Relaxed structures: Ag2CO3

A uniaxial stress strained Ag2CO3 along [100]. Positive strain is tensile. The atoms and the rest of the lattice relaxed, so that the only stress is the imposed one.

Ag2CO3 (P21/m), relaxed in BEEF-vdW (VASP):
{"group": "P2_1/m", "cell": {"a": 3.421, "b": 9.839, "c": 5.05, "beta": 96.94}, "sites": [["Ag", "4f", 0.2329, 0.5704, 0.2047], ["C", "2e", 0.1877, 0.25, 0.2838], ["O", "2e", 0, 0.75, 0.9581], ["O", "4f", 0.2797, 0.1361, 0.4042]]}

Ag2CO3 (P21/m), relaxed in LAK (VASP):
{"group": "P2_1/m", "cell": {"a": 3.283, "b": 9.746, "c": 4.96, "beta": 93.43}, "sites": [["Ag", "4f", 0.2334, 0.5749, 0.2063], ["C", "2e", 0.2079, 0.25, 0.2875], ["O", "2e", 0.0396, 0.25, 0.0429], ["O", "4f", 0.2913, 0.1351, 0.4087]]}

Ag2CO3 (P21/m), -1.5% uniaxial strain along [100], relaxed in r2SCAN (VASP):
{"group": "P2_1/m", "cell": {"a": 3.125, "b": 9.662, "c": 4.939, "beta": 93.6}, "sites": [["Ag", "4f", 0.2359, 0.5715, 0.2015], ["C", "2e", 0.2018, 0.25, 0.2835], ["O", "2e", 0.0248, 0.25, 0.0378], ["O", "4f", 0.2893, 0.1346, 0.4051]]}

Ag2CO3 (P21/m), -1.5% uniaxial strain along [100], relaxed in PBEsol (VASP):
{"group": "P2_1/m", "cell": {"a": 3.083, "b": 9.594, "c": 4.975, "beta": 95.67}, "sites": [["Ag", "4f", 0.2452, 0.5694, 0.2], ["C", "2e", 0.1801, 0.25, 0.283], ["O", "2e", 0.018, 0.75, 0.9616], ["O", "4f", 0.2764, 0.1335, 0.4044]]}

Ag2CO3 (P21/m), -1.5% uniaxial strain along [100], relaxed in BEEF-vdW (VASP):
{"group": "P2_1/m", "cell": {"a": 3.366, "b": 9.842, "c": 5.084, "beta": 96.91}, "sites": [["Ag", "4f", 0.2324, 0.5705, 0.2051], ["C", "2e", 0.1885, 0.25, 0.2822], ["O", "2e", 0.0031, 0.25, 0.0405], ["O", "4f", 0.2795, 0.1362, 0.4024]]}

Ag2CO3 (P21/m), -1.5% uniaxial strain along [100], relaxed in LAK (VASP):
{"group": "P2_1/m", "cell": {"a": 3.234, "b": 9.747, "c": 4.993, "beta": 93.39}, "sites": [["Ag", "4f", 0.2347, 0.5751, 0.2064], ["C", "2e", 0.2082, 0.25, 0.2862], ["O", "2e", 0.0429, 0.25, 0.0418], ["O", "4f", 0.2902, 0.1352, 0.4072]]}

Ag2CO3 (P21/m), -0.75% uniaxial strain along [100], relaxed in r2SCAN (VASP):
{"group": "P2_1/m", "cell": {"a": 3.15, "b": 9.661, "c": 4.922, "beta": 93.61}, "sites": [["Ag", "4f", 0.2361, 0.5715, 0.2012], ["C", "2e", 0.2013, 0.25, 0.2843], ["O", "2e", 0.0228, 0.25, 0.0385], ["O", "4f", 0.2896, 0.1345, 0.4059]]}

Ag2CO3 (P21/m), -0.75% uniaxial strain along [100], relaxed in PBEsol (VASP):
{"group": "P2_1/m", "cell": {"a": 3.108, "b": 9.593, "c": 4.957, "beta": 95.59}, "sites": [["Ag", "4f", 0.2448, 0.5694, 0.1997], ["C", "2e", 0.1816, 0.25, 0.2835], ["O", "2e", 0.0169, 0.75, 0.9613], ["O", "4f", 0.278, 0.1335, 0.4051]]}

Ag2CO3 (P21/m), -0.75% uniaxial strain along [100], relaxed in BEEF-vdW (VASP):
{"group": "P2_1/m", "cell": {"a": 3.393, "b": 9.84, "c": 5.065, "beta": 96.89}, "sites": [["Ag", "4f", 0.2328, 0.5704, 0.2049], ["C", "2e", 0.1873, 0.25, 0.2833], ["O", "2e", 0.0008, 0.25, 0.0415], ["O", "4f", 0.2787, 0.1361, 0.4037]]}

Ag2CO3 (P21/m), -0.75% uniaxial strain along [100], relaxed in LAK (VASP):
{"group": "P2_1/m", "cell": {"a": 3.26, "b": 9.749, "c": 4.973, "beta": 93.36}, "sites": [["Ag", "4f", 0.2342, 0.575, 0.2065], ["C", "2e", 0.2079, 0.25, 0.2866], ["O", "2e", 0.041, 0.25, 0.0421], ["O", "4f", 0.2906, 0.1352, 0.4077]]}

Ag2CO3 (P21/m), +0.75% uniaxial strain along [100], relaxed in r2SCAN (VASP):
{"group": "P2_1/m", "cell": {"a": 3.198, "b": 9.657, "c": 4.889, "beta": 93.6}, "sites": [["Ag", "4f", 0.2362, 0.5714, 0.2007], ["C", "2e", 0.2018, 0.25, 0.2854], ["O", "2e", 0.0206, 0.25, 0.0395], ["O", "4f", 0.2912, 0.1345, 0.4072]]}

Ag2CO3 (P21/m), +0.75% uniaxial strain along [100], relaxed in PBEsol (VASP):
{"group": "P2_1/m", "cell": {"a": 3.155, "b": 9.59, "c": 4.924, "beta": 95.54}, "sites": [["Ag", "4f", 0.2448, 0.5693, 0.1991], ["C", "2e", 0.1826, 0.25, 0.2846], ["O", "2e", 0.0169, 0.75, 0.9605], ["O", "4f", 0.2796, 0.1335, 0.4064]]}

Ag2CO3 (P21/m), +0.75% uniaxial strain along [100], relaxed in BEEF-vdW (VASP):
{"group": "P2_1/m", "cell": {"a": 3.444, "b": 9.839, "c": 5.035, "beta": 96.94}, "sites": [["Ag", "4f", 0.2331, 0.5704, 0.2044], ["C", "2e", 0.1877, 0.25, 0.2843], ["O", "2e", 0.001, 0.75, 0.9575], ["O", "4f", 0.2802, 0.1361, 0.4048]]}

Ag2CO3 (P21/m), +0.75% uniaxial strain along [100], relaxed in LAK (VASP):
{"group": "P2_1/m", "cell": {"a": 3.309, "b": 9.742, "c": 4.944, "beta": 93.45}, "sites": [["Ag", "4f", 0.2309, 0.575, 0.2065], ["C", "2e", 0.2091, 0.25, 0.2881], ["O", "2e", 0.0391, 0.25, 0.0436], ["O", "4f", 0.2931, 0.1351, 0.4094]]}

Ag2CO3 (P21/m), +1.5% uniaxial strain along [100], relaxed in r2SCAN (VASP):
{"group": "P2_1/m", "cell": {"a": 3.22, "b": 9.656, "c": 4.875, "beta": 93.64}, "sites": [["Ag", "4f", 0.2366, 0.5714, 0.2004], ["C", "2e", 0.2008, 0.25, 0.2863], ["O", "2e", 0.0181, 0.25, 0.0404], ["O", "4f", 0.2909, 0.1345, 0.4081]]}

Ag2CO3 (P21/m), +1.5% uniaxial strain along [100], relaxed in PBEsol (VASP):
{"group": "P2_1/m", "cell": {"a": 3.177, "b": 9.589, "c": 4.904, "beta": 95.43}, "sites": [["Ag", "4f", 0.2443, 0.5693, 0.1989], ["C", "2e", 0.1827, 0.25, 0.2851], ["O", "2e", 0.0176, 0.75, 0.9601], ["O", "4f", 0.2801, 0.1335, 0.407]]}

Ag2CO3 (P21/m), +1.5% uniaxial strain along [100], relaxed in BEEF-vdW (VASP):
{"group": "P2_1/m", "cell": {"a": 3.468, "b": 9.838, "c": 5.026, "beta": 97.04}, "sites": [["Ag", "4f", 0.2331, 0.5704, 0.2042], ["C", "2e", 0.1893, 0.25, 0.2842], ["O", "2e", 0.0009, 0.75, 0.9575], ["O", "4f", 0.2826, 0.1361, 0.4045]]}

Ag2CO3 (P21/m), +1.5% uniaxial strain along [100], relaxed in LAK (VASP):
{"group": "P2_1/m", "cell": {"a": 3.333, "b": 9.739, "c": 4.928, "beta": 93.39}, "sites": [["Ag", "4f", 0.2285, 0.5751, 0.2065], ["C", "2e", 0.2111, 0.25, 0.2885], ["O", "2e", 0.0398, 0.25, 0.0441], ["O", "4f", 0.2957, 0.135, 0.4098]]}

Ag2CO3 (P21/m), +1.5% uniaxial strain along [100], other dimensions held, relaxed in r2SCAN (VASP):
{"group": "P2_1/m", "cell": {"a": 3.222, "b": 9.659, "c": 4.908, "beta": 93.73}, "sites": [["Ag", "4f", 0.2341, 0.5715, 0.2011], ["C", "2e", 0.2037, 0.25, 0.2846], ["O", "2e", 0.0221, 0.25, 0.0395], ["O", "4f", 0.2934, 0.1345, 0.406]]}

Ag2CO3 (P21/m), +1.5% uniaxial strain along [100], other dimensions held, relaxed in PBEsol (VASP):
{"group": "P2_1/m", "cell": {"a": 3.178, "b": 9.591, "c": 4.941, "beta": 95.65}, "sites": [["Ag", "4f", 0.2433, 0.5693, 0.1992], ["C", "2e", 0.1831, 0.25, 0.2839], ["O", "2e", 0.0167, 0.75, 0.9604], ["O", "4f", 0.2803, 0.1335, 0.4053]]}

Ag2CO3 (P21/m), +1.5% uniaxial strain along [100], other dimensions held, relaxed in BEEF-vdW (VASP):
{"group": "P2_1/m", "cell": {"a": 3.47, "b": 9.841, "c": 5.056, "beta": 97.08}, "sites": [["Ag", "4f", 0.2315, 0.5704, 0.2047], ["C", "2e", 0.189, 0.25, 0.2831], ["O", "2e", 0.0002, 0.75, 0.9578], ["O", "4f", 0.2818, 0.1361, 0.4031]]}

Ag2CO3 (P21/m), +1.5% uniaxial strain along [100], other dimensions held, relaxed in LAK (VASP):
{"group": "P2_1/m", "cell": {"a": 3.334, "b": 9.743, "c": 4.959, "beta": 93.49}, "sites": [["Ag", "4f", 0.2276, 0.575, 0.2072], ["C", "2e", 0.2088, 0.25, 0.2882], ["O", "2e", 0.0376, 0.25, 0.0449], ["O", "4f", 0.2934, 0.1351, 0.409]]}
